Crystal record: HoNiGa (Pnma)

The starting structure is Materials Project mp-11442.

VASP relaxed the atoms and the lattice in PBE, with PBE PAW potentials (Ni_pv, Ga_d, Ho_3), a 520 eV cutoff, Gaussian smearing of 0.1 eV and 4×6×4 k-points along the computed cell's own vectors. The spins are collinear and spin–orbit coupling is left out, so no moment has an orbital part. An atom's moment is the part within a sphere round it, so the atoms' moments needn't add up to the cell's.

Computing times, on virtual CPUs of a shared Intel Xeon server
Method | k-points | Work | Runs | Total CPU time
PBE (VASP) | 4×6×4 | 1 cell of 12 atoms, relaxed | 9 | 9.5 h
A total includes any relaxation, mostly from another method's geometry, and further runs for band edges, spin states, other properties or references, whose cells and meshes can differ.

The 4f electrons of Ho are frozen in the core, as in Ho³⁺, so no computed moment includes theirs. By Hund's rules the free ion has 10 μB, from spin and orbit together, and a crystal's field can lower that. The PBE formation energy is against the pure elements, each relaxed by the same method, and has no fitted corrections. In a test on known compounds, such values lay typically 0.05 eV per atom from measured enthalpies, and over 0.18 in one case of ten. It doesn't show whether the crystal is stable against other compounds.

The crystal is orthorhombic, Pnma (No. 62), with a = 6.810 Å, b = 4.270 Å, c = 7.328 Å. These and the sites are of the conventional cell, and the computed one has 12 atoms.

Element | Site | Position | Spin moment in PBE, without the 4f electrons of Ho (μB)
Ni | 4c | 0.2866, 1/4, 0.0974 | 0.00
Ga | 4c | 0.1730, 1/4, 0.4240 | 0.00
Ho | 4c | 0.0192, 1/4, 0.8056 | 0.00

Net spin moment of the 12-atom cell, without the 4f electrons of Ho: PBE gives 0.00 μB
Formation energy: PBE gives −0.650 eV/atom
Volume: PBE gives 17.76 Å³ per atom

In PBE the state given has no atom with a moment of 0.1 μB or more, and no gap or one of under 0.1 eV. Its spins started with sizes of 1.5 μB on Ni. The crystal was first relaxed from a start with parallel spins, and two other patterns of signs were then tried at that geometry. Both ended with much the same moments as the first. An order that wasn't tried may lie lower. The relaxation kept the symmetry of the atoms and their starting spins. Any distortions of under 0.02 Å were then averaged out.

The measured lattice constant a is 6.811 Å (Crystallography Open Database entry 1523099, 1979), while PBE gives 6.810 Å. The measured lattice constant b is 4.275 Å (Crystallography Open Database entry 1523099, 1979), while PBE gives 4.270 Å. The measured lattice constant c is 7.318 Å (Crystallography Open Database entry 1523099, 1979), while PBE gives 7.328 Å.